Relaxed structures: CoAgCu

Films of CoAgCu were cut with (001), (100) or (110) faces. Each has the bulk's composition, and bare surfaces. Indices refer to the conventional cell of the ordered crystal (C2/m). The in-plane lattice was held at the bulk's, and all atoms relaxed.

The (001) surface of CoAgCu (C2/m), 13.5 Å film, spin-polarized, relaxed in r2SCAN:
12
Lattice="2.6889 0 0 -1.3445 4.3079 0 0 0 25.1547" pbc="T T F"
Ag 1.344 0.229 6.376
Cu 0 2.2 7.562
Co 1.344 4.075 8.672
Co 1.344 1.627 9.543
Cu 0 3.514 10.678
Ag 0 1.18 11.877
Ag 1.344 3.183 13.278
Cu 1.344 0.849 14.477
Co 0 2.736 15.611
Co 0 0.288 16.483
Cu 1.344 2.163 17.592
Ag 0 4.134 18.779

The (001) surface of CoAgCu (C2/m), 13.5 Å film, spin-polarized, relaxed in PBEsol:
12
Lattice="2.6505 0 0 -1.3252 4.295 0 0 0 25.1547" pbc="T T F"
Ag 1.325 0.273 6.494
Cu 0 2.243 7.638
Co 1.325 4.08 8.766
Co 1.325 1.634 9.583
Cu 0 3.496 10.727
Ag 0 1.175 11.887
Ag 1.325 3.175 13.268
Cu 1.325 0.854 14.428
Co 0 2.716 15.571
Co 0 0.27 16.389
Cu 1.325 2.107 17.517
Ag 0 4.078 18.661

The (100) surface of CoAgCu (C2/m), 11.9 Å film, spin-polarized, relaxed in r2SCAN:
18
Lattice="7.5086 0 0 0 2.6889 0 0 0 23.5669" pbc="T T F"
Ag 5.527 0 6.385
Co 1.584 0 6.801
Cu 3.472 1.344 7.647
Cu 7.349 1.344 7.837
Co 1.885 0 9.128
Ag 5.237 0 9.125
Ag 7.363 1.344 10.431
Co 3.324 1.344 10.541
Cu 5.177 0 11.745
Cu 1.689 0 11.822
Co 3.543 1.344 13.026
Ag 7.012 1.344 13.136
Ag 1.63 0 14.442
Co 4.982 0 14.439
Cu 7.026 1.344 15.729
Cu 3.395 1.344 15.92
Co 5.282 0 16.766
Ag 1.339 0 17.182

The (100) surface of CoAgCu (C2/m), 11.9 Å film, spin-polarized, relaxed in PBEsol:
18
Lattice="7.39 0 0 0 2.6505 0 0 0 23.5669" pbc="T T F"
Ag 5.394 0 6.413
Co 1.588 0 6.92
Cu 3.434 1.325 7.704
Cu 7.204 1.325 7.85
Co 1.807 0 9.13
Ag 5.164 0 9.153
Ag 7.245 1.325 10.448
Co 3.273 1.325 10.532
Cu 5.079 0 11.743
Cu 1.679 0 11.824
Co 3.486 1.325 13.035
Ag 6.903 1.325 13.119
Ag 1.594 0 14.414
Co 4.951 0 14.437
Cu 6.944 1.325 15.717
Cu 3.324 1.325 15.863
Co 5.17 0 16.647
Ag 1.364 0 17.154

The (110) surface of CoAgCu (C2/m), 10.1 Å film, spin-polarized, relaxed in r2SCAN:
24
Lattice="4.5128 0.011 0 -1.7329 6.9641 0 0 0 22.2669" pbc="T T F"
Ag 1.833 2.673 6.368
Co 0.788 0.006 6.854
Cu -0.414 1.988 7.496
Cu 1.286 5.893 7.452
Ag -0.992 4.55 7.766
Co 2.119 0.985 8.462
Ag 1.241 3.45 8.942
Co 4.442 0.165 9.118
Cu 0.514 5.965 9.864
Cu 3.551 2.364 9.959
Ag 2.813 4.905 10.621
Co 1.389 1.207 10.785
Co 3.697 0.424 11.482
Ag 0.54 3.69 11.646
Cu -0.198 6.232 12.308
Cu 2.839 2.631 12.403
Co 0.644 1.466 13.149
Ag 2.112 5.145 13.325
Co 2.967 0.646 13.805
Ag -0.167 4.034 14.501
Cu 2.067 2.703 14.815
Cu -0.746 6.596 14.771
Co -0.215 1.614 15.413
Ag 1.52 5.922 15.899

The (110) surface of CoAgCu (C2/m), 10.1 Å film, spin-polarized, relaxed in PBEsol:
24
Lattice="4.4948 0.0071 0 -1.7318 6.8469 0 0 0 22.2669" pbc="T T F"
Ag 1.799 2.627 6.418
Co 0.833 0.007 7.003
Cu 1.306 5.759 7.447
Cu -0.436 1.941 7.486
Ag -0.977 4.454 7.83
Co 2.146 0.935 8.5
Ag 1.241 3.362 8.968
Co 4.402 0.143 9.105
Cu 0.519 5.848 9.879
Cu 3.536 2.318 9.957
Ag 2.797 4.823 10.633
Co 1.381 1.176 10.77
Co 3.683 0.423 11.497
Ag 0.535 3.623 11.634
Cu -0.203 6.128 12.31
Cu 2.814 2.598 12.388
Co 0.662 1.456 13.162
Ag 2.092 5.084 13.299
Co 2.918 0.664 13.767
Ag -0.185 3.985 14.437
Cu 2.026 2.687 14.82
Cu -0.726 6.498 14.781
Co -0.264 1.586 15.264
Ag 1.534 5.819 15.849
